Relaxed structures: HfZrN2

In HfZrN2, a fraction x of the N atoms was replaced by C. Every composition used one cell of 12 atoms with 6 of these sites, and the atoms and the lattice relaxed.

HfZrC2 (P-6m2), relaxed in PBEsol (VASP):
{"group": "P-6m2", "cell": {"a": 3.338, "c": 5.155}, "sites": [["C", "2g", 0, 0, 0.2555], ["Hf", "1d", "1/3", "2/3", 0.5], ["Zr", "1e", "2/3", "1/3", 0]]}
